Orthorhombic AsInO3 from first principles

This crystal was modelled from BiInO3 (Pnma) by replacing Bi by As.

Method
Structure relaxed by r2SCAN in the program VASP. Also run on that structure: the hybrid HSE06 (VASP). Relaxed separately: PBEsol (VASP).

Computing times, on virtual CPUs of a shared Intel Xeon server
Method | k-points | One run
r2SCAN (VASP) | 4×3×4 | 4.9 min on 2 CPUs
PBEsol (VASP) | 4×3×4 | 3 min on 2 CPUs
mBJ (VASP) | 4×3×4 | 6.2 min on 2 CPUs
Hartree-Fock (VASP) | 2×2×2 | 8.3 min on 16 CPUs
HSE06 (VASP) | 2×2×2 | 3.9 min on 16 CPUs
One run is the wall time to compute the 20-atom cell from scratch, at fixed geometry with those k-points, plus any analysis of its bands, orbitals and charges, which differs between methods.

Structure
The crystal is orthorhombic (Pnma). Its primitive cell in POSCAR format:
AsInO3
1.0
6.1379 0 0
0 7.921 0
0 0 5.1679
O In As
12 4 4
Direct
0.4369 0.25 0.6783
0.5631 0.75 0.3217
0.0631 0.75 0.1783
0.9369 0.25 0.8217
0.1802 0.5761 0.6336
0.8198 0.4239 0.3664
0.3198 0.4239 0.1336
0.6802 0.5761 0.8664
0.6802 0.9239 0.8664
0.3198 0.0761 0.1336
0.8198 0.0761 0.3664
0.1802 0.9239 0.6336
0 0 0
0.5 0 0.5
0.5 0.5 0.5
0 0.5 0
0.9887 0.25 0.4782
0.0113 0.75 0.5218
0.5113 0.75 0.9782
0.4887 0.25 0.0218

In has 6 O at 2.17 to 2.27 Å; As has 3 O at 1.80 to 1.82 Å.

Properties
Property | r2SCAN | HSE06 | PBEsol
Band gap (eV) | 2.58 | 3.33 | 2.05
Formation energy (eV/atom) | −1.553 | n/a | −1.433
Volume per atom (Å³) | 12.56 | n/a | 12.46
Bulk modulus (GPa) | 125 | n/a | 119
Harmonic-mean electron mass (m_e) | 0.779 | n/a | 0.682
Harmonic-mean hole mass (m_e) | 2.18 | n/a | 2.21

In r2SCAN the gap is indirect. Hartree-Fock typically makes a semiconductor's gap 5.9 eV too wide. Hartree-Fock in the program VASP disagrees on the band gap, giving 10.72 eV.

Stability
At 0 K, PBEsol finds no imaginary vibration at the zone centre.